Relaxed structures: SnSi3O8

In SnSi3O8, every Sn atom was replaced by Ti or W. Each began in the structure of SnSi3O8, and the atoms and the lattice relaxed within its symmetry.

SnSi3O8 (Cmmm), relaxed in PBE+U (VASP):
{"group": "Cmmm", "cell": {"a": 6.093, "b": 6.291, "c": 5.704}, "sites": [["O", "4i", 0, 0.326, 0], ["O", "4j", 0, 0.3068, 0.5], ["O", "8o", 0.2038, 0, 0.2779], ["Si", "2d", 0, 0, 0.5], ["Si", "4l", 0, 0.5, 0.2615], ["Sn", "2a", 0, 0, 0]]}

TiSi3O8 (Cmmm), relaxed in PBE+U (VASP):
{"group": "Cmmm", "cell": {"a": 6.077, "b": 6.204, "c": 5.586}, "sites": [["O", "4i", 0, 0.3201, 0], ["O", "4j", 0, 0.3063, 0.5], ["O", "8o", 0.2009, 0, 0.2699], ["Si", "2d", 0, 0, 0.5], ["Si", "4l", 0, 0.5, 0.257], ["Ti", "2a", 0, 0, 0]]}

WSi3O8 (Cmmm), relaxed in PBE+U (VASP):
{"group": "Cmmm", "cell": {"a": 6.021, "b": 6.19, "c": 5.76}, "sites": [["O", "4i", 0, 0.3185, 0], ["O", "4j", 0, 0.3047, 0.5], ["O", "8o", 0.203, 0, 0.2747], ["Si", "2d", 0, 0, 0.5], ["Si", "4l", 0, 0.5, 0.2633], ["W", "2a", 0, 0, 0]]}

WSi3O8 (Cmmm), relaxed in r2SCAN (VASP):
{"group": "Cmmm", "cell": {"a": 5.942, "b": 6.121, "c": 5.73}, "sites": [["O", "4i", 0, 0.3183, 0], ["O", "4j", 0, 0.3038, 0.5], ["O", "8o", 0.2037, 0, 0.2762], ["Si", "2d", 0, 0, 0.5], ["Si", "4l", 0, 0.5, 0.2639], ["W", "2a", 0, 0, 0]]}

WSi3O8 (Cmmm), relaxed in PBE (CP2K):
{"group": "Cmmm", "cell": {"a": 6.018, "b": 6.181, "c": 5.768}, "sites": [["O", "4i", 0, 0.3176, 0], ["O", "4j", 0, 0.3052, 0.5], ["O", "8o", 0.2019, 0, 0.273], ["Si", "2d", 0, 0, 0.5], ["Si", "4l", 0, 0.5, 0.2628], ["W", "2a", 0, 0, 0]]}

TiSi3O8 (Cmmm), held on the lattice of SnSi3O8, relaxed in PBE+U (VASP):
{"group": "Cmmm", "cell": {"a": 6.093, "b": 6.291, "c": 5.704}, "sites": [["O", "4i", 0, 0.3207, 0], ["O", "4j", 0, 0.3078, 0.5], ["O", "8o", 0.1996, 0, 0.2702], ["Si", "2d", 0, 0, 0.5], ["Si", "4l", 0, 0.5, 0.2578], ["Ti", "2a", 0, 0, 0]]}
